Relaxed structures: PtInSn

In PtInSn, every Pt atom was replaced by Ni or Au. Each began in the structure of PtInSn, and the atoms and the lattice relaxed within its symmetry.

AuInSn (F-43m), held on the lattice of PtInSn, relaxed in PBEsol (VASP):
{"group": "F-43m", "cell": {"a": 6.403}, "sites": [["Au", "4b", 0, 0, 0.5], ["In", "4d", 0.25, 0.25, 0.75], ["Sn", "4c", 0.25, 0.25, 0.25]]}
